Computed properties of C6H6Se4 (P21)

This crystal was derived from C6H6O4 (P21) by replacing O by Se.

How was it computed?
The geometry is from HSE06+D3 (VASP, 520 eV cutoff) under symmetry constraints. Values from r2SCAN+D3(BJ) (our DFT code) follow a separate relaxation.

Computing times, on virtual CPUs of a shared AMD EPYC server
Method | k-points | One run
HSE06+D3 (VASP) | 3×3×3 | not given
r2SCAN+D3(BJ) (our DFT code) | 3×3×3 | 2.2 min on 1 CPU
r2SCAN+D3(BJ) (GPAW) | 3×3×3 | not given
RS-DDH (VASP) | 2×2×2 | not given
One run is the wall time to compute the 32-atom cell from scratch, at fixed geometry with those k-points, plus any analysis of its bands, orbitals and charges, which differs between methods. One run of RS-DDH (VASP) leaves out the run for its permittivity. Semilocal runs correct the energies, forces and stresses of HSE06+D3 (VASP) for a coarse k-mesh, and a single run's time leaves them out.

An atom moved by 1.1 Å as the cell relaxed, so its bonds may not be those that it was built with. The cell's proportions changed by 36% as it relaxed. The formation energy's elemental references include diamond-cubic C. HSE06+D3 (VASP): In tests on layered crystals, this functional mostly had a layer's own lattice within 1%, but put the layers 2 to 3% too far apart. The HSE06+D3 k-mesh is coarse, which can put its gap about 0.05 eV off.

What does the calculation predict?
Band gap (eV): HSE06+D3 gives 1.69, r2SCAN+D3(BJ) gives 0.91
Formation energy (eV/atom): r2SCAN+D3(BJ) gives 0.201
Volume per atom (Å³): HSE06+D3 gives 14.86, r2SCAN+D3(BJ) gives 13.90
Harmonic-mean electron mass (m_e): r2SCAN+D3(BJ) gives 2.067

The hybrid RS-DDH in the program VASP disagrees on the band gap, giving 2.25 eV. The machine-learned potential MACE-MPA-0+D3(BJ) has no result, as it relaxes the crystal to another structure.

What is known of its stability?
At 0 K, rVV10 in our DFT code finds no imaginary vibration at the zone centre. In r2SCAN+D3(BJ) it is unstable against its elements.

Where are the atoms?
Monoclinic, P21 (No. 4), with a = 6.657 Å, b = 9.556 Å, c = 7.655 Å, β = 102.5°
H 2a (0.334, 0.478, 0.414), 2a (0.056, 0.326, 0.638), 2a (0.272, 0.444, 0.743), 2a (0.067, 0.347, 0.196), 2a (0.259, 0.231, 0.307), 2a (0.258, 0.284, 0.086)
C 2a (0.431, 0.750, 0.198), 2a (0.352, 0.234, 0.716), 2a (0.590, 0.415, 0.320), 2a (0.365, 0.442, 0.287), 2a (0.218, 0.340, 0.697), 2a (0.229, 0.319, 0.214)
Se 2a (0.219, 0.059, 0.639), 2a (0.262, 0.598, 0.121), 2a (0.314, 0.917, 0.134), 2a (0.701, 0.245, 0.349)